Relaxed structures: W4GeSi7

One point defect at a time was put into W4GeSi7: Si vacancy (site 1 of 5); Ge-on-W antisite (next to 10 Si). The perfect cell has 24 atoms. Its lattice was held, and the atoms relaxed.

A neutral Si vacancy (site 1 of 5) in W4GeSi7 (Amm2), 24-atom cell, relaxed in PBE (VASP):
23
Lattice="6.4844 0 0 0 6.4973 0 -3.2422 -3.2486 7.9197" pbc="T T T"
W 0 0 0.002
W 3.242 0 0.022
W 0 3.249 0.01
Si 1.695 1.694 1.36
Si 4.789 1.694 1.36
Si 1.695 4.804 1.36
Si 4.789 4.804 1.36
Si 0 0 2.582
Si 3.242 0 2.642
Si 0 3.249 2.637
W -1.578 -1.553 3.956
W 1.578 -1.553 3.956
W -1.578 1.553 3.956
W 1.578 1.553 3.956
Ge 3.242 3.249 5.094
Si 0 0 5.284
Si 3.242 0 5.266
Ge 0 3.249 5.284
Si -1.648 -1.615 6.632
Si 1.648 -1.615 6.632
Si -1.648 1.615 6.632
Si 1.648 1.615 6.632
W 0 0 7.867

A neutral Ge-on-W antisite (next to 10 Si) in W4GeSi7 (Amm2), 24-atom cell, relaxed in PBE (VASP):
24
Lattice="6.4844 0 0 0 6.4973 0 -3.2422 -3.2486 7.9197" pbc="T T T"
W 0 0 0.013
W 3.242 0 0.012
Ge 3.242 3.249 0.066
Si 1.572 1.565 1.328
Si 4.913 1.565 1.328
Si 1.572 4.932 1.328
Si 4.913 4.932 1.328
Si 0 0 2.647
Si 3.242 0 2.633
Si 0 3.249 2.625
Si 3.242 3.249 2.677
W 1.623 -1.598 3.929
W 4.861 -1.598 3.929
W 1.623 1.598 3.929
W 4.861 1.598 3.929
Si 0 0 5.221
Si 3.242 0 5.248
Ge 0 3.249 5.265
Ge 3.242 3.249 5.274
Si -1.65 -1.618 6.623
Si 1.65 -1.618 6.623
Si -1.65 1.618 6.623
Si 1.65 1.618 6.623
W 3.242 0 7.918
